Crystal record: Ba2PtAs2 (C2/m)

The starting structure is a calculated one from the Alexandria database (agm003402852).

Method
We optimised the atoms and lattice with plane-wave r2SCAN in our DFT code, keeping the symmetry. We then ran the hybrid HSE06 (our DFT code) on the result. For comparison we relaxed it with PBEsol (our DFT code) and the machine-learned potential PET-OMat-S.

Computing times, on virtual CPUs of a shared AMD EPYC server
Method | k-points | One run
r2SCAN (our DFT code) | 7×7×3 | 1.9 min on 1 CPU
r2SCAN (VASP) | 7×7×3 | not given
PBEsol (our DFT code) | 7×7×3 | 67 s on 1 CPU
HSE06 (our DFT code) | 7×7×3 | 47 s on 8 CPUs
PET-OMat-S | n/a | under 1 s on 1 CPU
One run is the wall time to compute the 10-atom cell from scratch, at fixed geometry with those k-points, plus any analysis of its bands, orbitals and charges, which differs between methods.

HSE06 tends to make a metal's bands too wide and its moments too large, so a GGA is often nearer to measurement. The density of states is a broadened average over interpolated bands, and can be 20% or more from the value at the Fermi level itself.

Properties
Formation energy (eV/atom): r2SCAN gives −1.179, PBEsol gives −1.008, PET-OMat-S gives −0.978
Volume per atom (Å³): r2SCAN gives 29.02, PBEsol gives 27.94, PET-OMat-S gives 29.64
Bulk modulus (GPa): PBEsol gives 52, PET-OMat-S gives 47
Density of states at E_F (states/eV per atom): r2SCAN gives 0.41, HSE06 gives 0.32, PBEsol gives 0.42
Shear modulus (GPa): PBEsol gives 26, PET-OMat-S gives 22
Debye temperature from elasticity (K): PBEsol gives 204, PET-OMat-S gives 192
Highest phonon at Γ (cm⁻¹): PBEsol gives 208, PET-OMat-S gives 191

It has no band gap in r2SCAN, and the states at the Fermi level are mainly As p and Pt d. It has none in HSE06 either.

Stability
At 0 K, PBEsol finds no imaginary vibration at the zone centre.

Structure
data_Ba2PtAs2
_symmetry_space_group_name_H-M 'C2/m'
_symmetry_Int_Tables_number 12
_cell_length_a 12.172
_cell_length_b 4.295
_cell_length_c 11.71
_cell_angle_alpha 90
_cell_angle_beta 108.56
_cell_angle_gamma 90
loop_
_atom_site_label
_atom_site_fract_x
_atom_site_fract_y
_atom_site_fract_z
As1 0.0444 0 0.9124
As2 0.3459 0 0.3514
Ba1 0.0823 0 0.3983
Ba2 0.6949 0 0.1373
Pt1 0.4288 0 0.1837